Relaxed structures: Pd3HgCd3Sn

Biaxial strain was applied to Pd3HgCd3Sn in the (100) plane. Positive strain is tensile. Indices refer to the conventional cell of the ordered crystal (Pm). The atoms and the rest of the lattice relaxed, so that the only stress is the imposed one.

Pd3HgCd3Sn (Pm), -2% biaxial strain in the (100) plane, relaxed in PBE (VASP):
{"group": "Pm", "cell": {"a": 5.91, "b": 4.404, "c": 5.95, "beta": 103.13}, "sites": [["Cd", "1a", 0.8359, 0, 0.8489], ["Cd", "1b", 0.1847, 0.5, 0.1029], ["Cd", "1b", 0.6817, 0.5, 0.1615], ["Hg", "1a", 0.0158, 0, 0.368], ["Pd", "1a", 0.3534, 0, 0.8694], ["Pd", "1a", 0.5069, 0, 0.3821], ["Pd", "1b", 0.971, 0.5, 0.6334], ["Sn", "1b", 0.4507, 0.5, 0.6338]]}

Pd3HgCd3Sn (Pm), -1% biaxial strain in the (100) plane, relaxed in PBE (VASP):
{"group": "Pm", "cell": {"a": 5.822, "b": 4.449, "c": 6.011, "beta": 103.22}, "sites": [["Cd", "1a", 0.8397, 0, 0.852], ["Cd", "1b", 0.1831, 0.5, 0.0988], ["Cd", "1b", 0.6826, 0.5, 0.1597], ["Hg", "1a", 0.0196, 0, 0.3718], ["Pd", "1a", 0.3549, 0, 0.8706], ["Pd", "1a", 0.5126, 0, 0.3844], ["Pd", "1b", 0.9592, 0.5, 0.6302], ["Sn", "1b", 0.4483, 0.5, 0.6325]]}

Pd3HgCd3Sn (Pm), +1% biaxial strain in the (100) plane, relaxed in PBE (VASP):
{"group": "Pm", "cell": {"a": 5.731, "b": 4.539, "c": 6.133, "beta": 103.76}, "sites": [["Cd", "1a", 0.8453, 0, 0.8505], ["Cd", "1b", 0.1797, 0.5, 0.0936], ["Cd", "1b", 0.6828, 0.5, 0.1612], ["Hg", "1a", 0.0195, 0, 0.3745], ["Pd", "1a", 0.3593, 0, 0.8728], ["Pd", "1a", 0.5149, 0, 0.388], ["Pd", "1b", 0.9523, 0.5, 0.6272], ["Sn", "1b", 0.4462, 0.5, 0.6323]]}

Pd3HgCd3Sn (Pm), +2% biaxial strain in the (100) plane, relaxed in PBE (VASP) (doubtful):
{"group": "Pm", "cell": {"a": 5.704, "b": 4.584, "c": 6.193, "beta": 104.38}, "sites": [["Cd", "1a", 0.847, 0, 0.8492], ["Cd", "1b", 0.1789, 0.5, 0.0918], ["Cd", "1b", 0.6836, 0.5, 0.1624], ["Hg", "1a", 0.019, 0, 0.3765], ["Pd", "1a", 0.3603, 0, 0.8723], ["Pd", "1a", 0.515, 0, 0.3886], ["Pd", "1b", 0.9503, 0.5, 0.6271], ["Sn", "1b", 0.4458, 0.5, 0.632]]}

Pd3HgCd3Sn (Pm), +2% biaxial strain in the (100) plane, other dimensions held, relaxed in PBE (VASP):
{"group": "Pm", "cell": {"a": 5.771, "b": 4.584, "c": 6.193, "beta": 103.69}, "sites": [["Cd", "1a", 0.8479, 0, 0.8457], ["Cd", "1b", 0.1766, 0.5, 0.09], ["Cd", "1b", 0.68, 0.5, 0.1652], ["Hg", "1a", 0.017, 0, 0.3722], ["Pd", "1a", 0.3644, 0, 0.8759], ["Pd", "1a", 0.5129, 0, 0.3921], ["Pd", "1b", 0.9545, 0.5, 0.6248], ["Sn", "1b", 0.4467, 0.5, 0.6342]]}
